Relaxed structures: TiMoRe2

Films of TiMoRe2 with (110) faces were cut to different thicknesses. Each has the bulk's composition, and bare surfaces. The in-plane lattice was held at the bulk's, and all atoms relaxed.

The (110) surface of TiMoRe2 (Fm-3m), 4.4 Å film, relaxed in PBE:
8
Lattice="4.4185 0 0 0 6.2487 0 0 0 15.2092" pbc="T T F"
Ti 2.209 0 6.435
Re 0 1.622 6.64
Mo 2.209 3.124 6.625
Re 0 4.627 6.64
Mo 0 0 8.584
Re 2.209 1.502 8.569
Re 2.209 4.746 8.569
Ti 0 3.124 8.774

The (110) surface of TiMoRe2 (Fm-3m), 6.6 Å film, relaxed in PBE:
12
Lattice="4.4185 0 0 0 6.2487 0 0 0 17.4185" pbc="T T F"
Ti 2.209 0 6.44
Re 0 1.594 6.603
Mo 2.209 3.124 6.601
Re 0 4.654 6.603
Mo 0 0 8.709
Re 2.209 1.526 8.709
Ti 0 3.124 8.709
Re 2.209 4.722 8.709
Re 0 1.594 10.815
Mo 2.209 3.124 10.817
Re 0 4.654 10.815
Ti 2.209 0 10.978

The (110) surface of TiMoRe2 (Fm-3m), 8.8 Å film, relaxed in PBE:
16
Lattice="4.4185 0 0 0 6.2487 0 0 0 19.6277" pbc="T T F"
Ti 2.209 0 6.438
Re 0 1.605 6.618
Mo 2.209 3.124 6.583
Re 0 4.643 6.618
Mo 0 0 8.665
Re 2.209 1.551 8.711
Ti 0 3.124 8.716
Re 2.209 4.698 8.711
Ti 2.209 0 10.911
Re 0 1.574 10.917
Re 0 4.675 10.917
Mo 2.209 3.124 10.963
Mo 0 0 13.045
Re 2.209 1.519 13.009
Re 2.209 4.73 13.009
Ti 0 3.124 13.189

The (110) surface of TiMoRe2 (Fm-3m), 11.0 Å film, relaxed in PBE:
20
Lattice="4.4185 0 0 0 6.2487 0 0 0 21.837" pbc="T T F"
Ti 2.209 0 6.445
Re 0 1.588 6.625
Mo 2.209 3.124 6.594
Re 0 4.661 6.625
Mo 0 0 8.672
Re 2.209 1.551 8.709
Ti 0 3.124 8.718
Re 2.209 4.697 8.709
Ti 2.209 0 10.918
Re 0 1.567 10.918
Mo 2.209 3.124 10.918
Re 0 4.682 10.918
Re 2.209 1.551 13.128
Ti 0 3.124 13.119
Re 2.209 4.697 13.128
Mo 0 0 13.165
Re 0 1.588 15.212
Mo 2.209 3.124 15.243
Re 0 4.661 15.212
Ti 2.209 0 15.392
